Relaxed structures: FeV

Biaxial strain was applied to FeV in the (001) plane. Positive strain is tensile. The atoms and the rest of the lattice relaxed, so that the only stress is the imposed one.

FeV (Pm-3m), spin-polarized, relaxed in rSCAN (VASP) (doubtful):
{"group": "Pm-3m", "cell": {"a": 2.931}, "sites": [["Fe", "1b", 0.5, 0.5, 0.5], ["V", "1a", 0, 0, 0]]}

FeV (Pm-3m), -1% biaxial strain in the (001) plane, spin-polarized, relaxed in r2SCAN (our DFT code) (doubtful):
{"group": "P4/mmm", "cell": {"a": 2.91, "c": 2.954}, "sites": [["Fe", "1d", 0.5, 0.5, 0.5], ["V", "1a", 0, 0, 0]]}

FeV (Pm-3m), -1% biaxial strain in the (001) plane, spin-polarized, relaxed in LDA (our DFT code):
{"group": "P4/mmm", "cell": {"a": 2.779, "c": 2.853}, "sites": [["Fe", "1d", 0.5, 0.5, 0.5], ["V", "1a", 0, 0, 0]]}

FeV (Pm-3m), -1% biaxial strain in the (001) plane, spin-polarized, relaxed in rSCAN (VASP) (doubtful):
{"group": "P4/mmm", "cell": {"a": 2.901, "c": 2.949}, "sites": [["Fe", "1d", 0.5, 0.5, 0.5], ["V", "1a", 0, 0, 0]]}

FeV (Pm-3m), -2% biaxial strain in the (001) plane, spin-polarized, relaxed in r2SCAN (our DFT code) (doubtful):
{"group": "P4/mmm", "cell": {"a": 2.88, "c": 2.966}, "sites": [["Fe", "1d", 0.5, 0.5, 0.5], ["V", "1a", 0, 0, 0]]}

FeV (Pm-3m), -2% biaxial strain in the (001) plane, spin-polarized, relaxed in PBEsol (VASP):
{"group": "P4/mmm", "cell": {"a": 2.782, "c": 2.921}, "sites": [["Fe", "1d", 0.5, 0.5, 0.5], ["V", "1a", 0, 0, 0]]}

FeV (Pm-3m), -2% biaxial strain in the (001) plane, spin-polarized, relaxed in LDA (our DFT code):
{"group": "P4/mmm", "cell": {"a": 2.751, "c": 2.903}, "sites": [["Fe", "1d", 0.5, 0.5, 0.5], ["V", "1a", 0, 0, 0]]}

FeV (Pm-3m), -2% biaxial strain in the (001) plane, spin-polarized, relaxed in rSCAN (VASP) (doubtful):
{"group": "P4/mmm", "cell": {"a": 2.872, "c": 2.966}, "sites": [["Fe", "1d", 0.5, 0.5, 0.5], ["V", "1a", 0, 0, 0]]}

FeV (Pm-3m), -3% biaxial strain in the (001) plane, spin-polarized, relaxed in r2SCAN (our DFT code) (doubtful):
{"group": "P4/mmm", "cell": {"a": 2.851, "c": 2.981}, "sites": [["Fe", "1d", 0.5, 0.5, 0.5], ["V", "1a", 0, 0, 0]]}

FeV (Pm-3m), -3% biaxial strain in the (001) plane, spin-polarized, relaxed in PBEsol (VASP):
{"group": "P4/mmm", "cell": {"a": 2.753, "c": 2.966}, "sites": [["Fe", "1d", 0.5, 0.5, 0.5], ["V", "1a", 0, 0, 0]]}

FeV (Pm-3m), -3% biaxial strain in the (001) plane, spin-polarized, relaxed in LDA (our DFT code) (doubtful):
{"group": "P4/mmm", "cell": {"a": 2.723, "c": 2.971}, "sites": [["Fe", "1d", 0.5, 0.5, 0.5], ["V", "1a", 0, 0, 0]]}

FeV (Pm-3m), -3% biaxial strain in the (001) plane, spin-polarized, relaxed in rSCAN (VASP) (doubtful):
{"group": "P4/mmm", "cell": {"a": 2.843, "c": 2.983}, "sites": [["Fe", "1d", 0.5, 0.5, 0.5], ["V", "1a", 0, 0, 0]]}

FeV (Pm-3m), -3% biaxial strain in the (001) plane, other dimensions held, spin-polarized, relaxed in r2SCAN (our DFT code) (doubtful):
{"group": "P4/mmm", "cell": {"a": 2.851, "c": 2.939}, "sites": [["Fe", "1d", 0.5, 0.5, 0.5], ["V", "1a", 0, 0, 0]]}

FeV (Pm-3m), -3% biaxial strain in the (001) plane, other dimensions held, spin-polarized, relaxed in PBEsol (VASP):
{"group": "P4/mmm", "cell": {"a": 2.753, "c": 2.838}, "sites": [["Fe", "1d", 0.5, 0.5, 0.5], ["V", "1a", 0, 0, 0]]}

FeV (Pm-3m), -3% biaxial strain in the (001) plane, other dimensions held, spin-polarized, relaxed in LDA (our DFT code):
{"group": "P4/mmm", "cell": {"a": 2.723, "c": 2.807}, "sites": [["Fe", "1d", 0.5, 0.5, 0.5], ["V", "1a", 0, 0, 0]]}

FeV (Pm-3m), -3% biaxial strain in the (001) plane, other dimensions held, spin-polarized, relaxed in rSCAN (VASP) (doubtful):
{"group": "P4/mmm", "cell": {"a": 2.843, "c": 2.931}, "sites": [["Fe", "1d", 0.5, 0.5, 0.5], ["V", "1a", 0, 0, 0]]}
